Relaxed structures: Ag3Co3Al

In Ag3Co3Al, the spins of the Co atoms were started parallel, alternating in sign from one plane of Co to the next, or absent. The atoms, the lattice and the sizes of the moments relaxed in each state.

Ag3Co3Al (R3m), spins ferromagnetic, relaxed in PBEsol (VASP):
{"group": "R3m", "cell": {"a": 2.699, "c": 45.18}, "sites": [["Ag", "3a", 0, 0, 0.1376], ["Ag", "3a", 0, 0, 0.2894], ["Ag", "3a", 0, 0, 0.8586], ["Al", "3a", 0, 0, 0.7135], ["Co", "3a", 0, 0, 0.005], ["Co", "3a", 0, 0, 0.422], ["Co", "3a", 0, 0, 0.574]]}

Ag3Co3Al (R3m), spins ferromagnetic, relaxed in r2SCAN (VASP) (doubtful):
{"group": "R3m", "cell": {"a": 2.736, "c": 46.31}, "sites": [["Ag", "3a", 0, 0, 0.1415], ["Ag", "3a", 0, 0, 0.7107], ["Ag", "3a", 0, 0, 0.8624], ["Al", "3a", 0, 0, 0.2864], ["Co", "3a", 0, 0, 0.4262], ["Co", "3a", 0, 0, 0.5775], ["Co", "3a", 0, 0, 0.9952]]}

Ag3Co3Al (R3m), no spin, relaxed in PBEsol (VASP):
{"group": "R3m", "cell": {"a": 2.689, "c": 44.791}, "sites": [["Ag", "3a", 0, 0, 0.1376], ["Ag", "3a", 0, 0, 0.2892], ["Ag", "3a", 0, 0, 0.859], ["Al", "3a", 0, 0, 0.7134], ["Co", "3a", 0, 0, 0.0049], ["Co", "3a", 0, 0, 0.4218], ["Co", "3a", 0, 0, 0.5741]]}

Ag3Co3Al (R3m), no spin, relaxed in r2SCAN (VASP):
{"group": "R3m", "cell": {"a": 2.702, "c": 45.259}, "sites": [["Ag", "3a", 0, 0, 0.1373], ["Ag", "3a", 0, 0, 0.2894], ["Ag", "3a", 0, 0, 0.8592], ["Al", "3a", 0, 0, 0.7133], ["Co", "3a", 0, 0, 0.0054], ["Co", "3a", 0, 0, 0.4212], ["Co", "3a", 0, 0, 0.5743]]}
